Sr4MnRe2O12 (R3m)

The starting structure is that of Ba4NiRe2O12 (R3m), with Ni replaced by Mn, and Ba replaced by Sr.

VASP relaxed the atoms and the lattice in PBE+U, with PBE PAW potentials (O, Mn_pv, Sr_sv, Re), a 520 eV cutoff, Gaussian smearing of 0.05 eV, U = 3.9 eV on Mn d and 5×5×5 k-points along the computed cell's own vectors. r2SCAN was run once at that geometry, with no U, from the same starting spins. The spins are collinear and spin–orbit coupling is left out, so no moment has an orbital part. An atom's moment is the part within a sphere round it, so the atoms' moments needn't add up to the cell's. In a test, such moments on V to Ni lay typically 0.2 to 0.4 μB from measured ordered moments.

Computing times, on virtual CPUs of a shared Intel Xeon server
Method | k-points | Work | Runs | Total CPU time
PBE+U (VASP) | 5×5×5 | 1 cell of 19 atoms, relaxed | 2 | 33 min
r2SCAN (VASP) | 5×5×5 | 1 cell of 19 atoms, fixed geometry | 1 | 44 min
A total includes any relaxation, mostly from another method's geometry, and further runs for band edges, spin states, other properties or references, whose cells and meshes can differ.

A machine-learned potential finds that the relaxed structure, once disturbed, distorts and gains about 37 meV per atom or more. The PBE+U formation energy is against the pure elements, each relaxed by the same method but with no U on Mn. It includes the fitted corrections of Wang et al. (2021) that the Materials Project uses: −0.687 eV for each O and −1.668 eV for each Mn. In a test on known compounds, such values lay typically 0.05 eV per atom from measured enthalpies, and over 0.18 in one case of ten. It doesn't show whether the crystal is stable against other compounds.

The crystal is trigonal (R3m). Its 19-atom cell in extended XYZ format, in Å:
19
Lattice="-2.8487 4.9341 0 2.8487 4.9341 0 -2.8487 -1.6447 -9.4333" pbc="T T T"
O 0 5.047 -3.739
O -1.327 7.345 -3.739
O -1.522 2.411 -3.739
O -2.849 3.244 -5.915
O -1.464 0.845 -5.915
O -1.385 5.779 -5.915
O -2.849 -0.07 -8.404
O -4.334 2.502 -8.404
O -1.363 2.502 -8.404
O 0 8.354 -1.17
O 1.537 5.691 -1.17
O -1.537 5.691 -1.17
Mn 0 6.579 -2.147
Sr -2.849 4.934 -7.838
Sr 0 3.289 -1.01
Sr -2.849 4.934 -3.412
Sr 0 3.289 -5.567
Re 0 3.289 -9.336
Re -2.849 1.645 -4.992

Spin moments in μB, in the same order of atoms:
PBE+U: 0.01 0.01 0.01 0.02 0.02 0.02 0.01 0.01 0.01 0.02 0.02 0.02 4.43 0.00 0.00 0.00 0.01 0.12 0.07
r2SCAN: 0.01 0.01 0.01 0.02 0.02 0.02 0.02 0.02 0.02 0.03 0.03 0.03 4.20 0.00 0.00 0.00 0.01 0.19 0.14

Net spin moment of the 19-atom cell: PBE+U gives 5.00 μB, r2SCAN gives 5.00 μB
Formation energy: PBE+U gives −2.657 eV/atom
Volume: PBE+U gives 13.96 Å³ per atom

In PBE+U the state given has parallel spins, and a gap at the computed k-points. Its spins started with sizes of 5 μB on Mn and 1 μB on Re. The crystal was relaxed from a start with parallel spins. No other order was tried, so the true one is left open. The relaxation kept the symmetry of the atoms and their starting spins. Any distortions of under 0.02 Å were then averaged out.